Relaxed structures: GeO2

A uniaxial stress strained GeO2 along [110]. Positive strain is tensile. The atoms and the rest of the lattice relaxed, so that the only stress is the imposed one.

GeO2 (P41212), -0.8% uniaxial strain along [110], relaxed in PBEsol (our DFT code):
{"group": "C222_1", "cell": {"a": 6.99, "b": 7.061, "c": 7.199}, "sites": [["Ge", "4a", 0.1747, 0.5, 0.5], ["Ge", "4b", 0, 0.1761, 0.75], ["O", "8c", 0.0274, 0.3029, 0.5422], ["O", "8c", 0.1981, 0.0289, 0.7919]]}

GeO2 (P41212), -0.8% uniaxial strain along [110], relaxed in r2SCAN (our DFT code):
{"group": "C222_1", "cell": {"a": 6.991, "b": 7.063, "c": 7.122}, "sites": [["Ge", "4a", 0.1731, 0.5, 0.5], ["Ge", "4b", 0, 0.1746, 0.75], ["O", "8c", 0.0281, 0.3035, 0.5428], ["O", "8c", 0.1975, 0.0296, 0.7926]]}

GeO2 (P41212), -0.8% uniaxial strain along [110], relaxed in LDA (CP2K):
{"group": "C222_1", "cell": {"a": 6.803, "b": 6.881, "c": 7.006}, "sites": [["Ge", "4a", 0.1687, 0.5, 0.5], ["Ge", "4b", 0, 0.1704, 0.75], ["O", "8c", 0.0219, 0.2994, 0.5399], ["O", "8c", 0.2016, 0.0234, 0.7896]]}

GeO2 (P41212), -1.6% uniaxial strain along [110], relaxed in PBEsol (our DFT code):
{"group": "C222_1", "cell": {"a": 6.934, "b": 7.075, "c": 7.209}, "sites": [["Ge", "4a", 0.1733, 0.5, 0.5], ["Ge", "4b", 0, 0.1762, 0.75], ["O", "8c", 0.0257, 0.3026, 0.5421], ["O", "8c", 0.1994, 0.0288, 0.7916]]}

GeO2 (P41212), -1.6% uniaxial strain along [110], relaxed in r2SCAN (our DFT code):
{"group": "C222_1", "cell": {"a": 6.934, "b": 7.08, "c": 7.131}, "sites": [["Ge", "4a", 0.1717, 0.5, 0.5], ["Ge", "4b", 0, 0.1748, 0.75], ["O", "8c", 0.0264, 0.3033, 0.5428], ["O", "8c", 0.1988, 0.0296, 0.7923]]}

GeO2 (P41212), -1.6% uniaxial strain along [110], relaxed in LDA (CP2K):
{"group": "C222_1", "cell": {"a": 6.748, "b": 6.903, "c": 7.019}, "sites": [["Ge", "4a", 0.1674, 0.5, 0.5], ["Ge", "4b", 0, 0.1709, 0.75], ["O", "8c", 0.0206, 0.2993, 0.54], ["O", "8c", 0.2029, 0.0239, 0.7894]]}

GeO2 (P41212), -2.4% uniaxial strain along [110], relaxed in PBEsol (our DFT code):
{"group": "C222_1", "cell": {"a": 6.877, "b": 7.09, "c": 7.218}, "sites": [["Ge", "4a", 0.1719, 0.5, 0.5], ["Ge", "4b", 0, 0.1763, 0.75], ["O", "8c", 0.0241, 0.3024, 0.5421], ["O", "8c", 0.2007, 0.0287, 0.7913]]}

GeO2 (P41212), -2.4% uniaxial strain along [110], relaxed in r2SCAN (our DFT code):
{"group": "C222_1", "cell": {"a": 6.878, "b": 7.097, "c": 7.139}, "sites": [["Ge", "4a", 0.1702, 0.5, 0.5], ["Ge", "4b", 0, 0.1749, 0.75], ["O", "8c", 0.0248, 0.3031, 0.5428], ["O", "8c", 0.2001, 0.0296, 0.7919]]}

GeO2 (P41212), -2.4% uniaxial strain along [110], relaxed in LDA (CP2K):
{"group": "C222_1", "cell": {"a": 6.694, "b": 6.924, "c": 7.029}, "sites": [["Ge", "4a", 0.166, 0.5, 0.5], ["Ge", "4b", 0, 0.1713, 0.75], ["O", "8c", 0.019, 0.2992, 0.5401], ["O", "8c", 0.2043, 0.0243, 0.7892]]}

GeO2 (P41212), -2.4% uniaxial strain along [110], other dimensions held, relaxed in PBEsol (our DFT code):
{"group": "C222_1", "cell": {"a": 6.877, "b": 7.047, "c": 7.19}, "sites": [["Ge", "4a", 0.1708, 0.5, 0.5], ["Ge", "4b", 0, 0.1745, 0.75], ["O", "8c", 0.0229, 0.301, 0.541], ["O", "8c", 0.2015, 0.0266, 0.7903]]}

GeO2 (P41212), -2.4% uniaxial strain along [110], other dimensions held, relaxed in r2SCAN (our DFT code):
{"group": "C222_1", "cell": {"a": 6.878, "b": 7.047, "c": 7.113}, "sites": [["Ge", "4a", 0.1692, 0.5, 0.5], ["Ge", "4b", 0, 0.1729, 0.75], ["O", "8c", 0.0237, 0.3015, 0.5416], ["O", "8c", 0.2009, 0.0273, 0.791]]}

GeO2 (P41212), -2.4% uniaxial strain along [110], other dimensions held, relaxed in LDA (CP2K):
{"group": "C222_1", "cell": {"a": 6.694, "b": 6.858, "c": 6.995}, "sites": [["Ge", "4a", 0.1645, 0.5, 0.5], ["Ge", "4b", 0, 0.1684, 0.75], ["O", "8c", 0.0174, 0.297, 0.5386], ["O", "8c", 0.2054, 0.0211, 0.788]]}
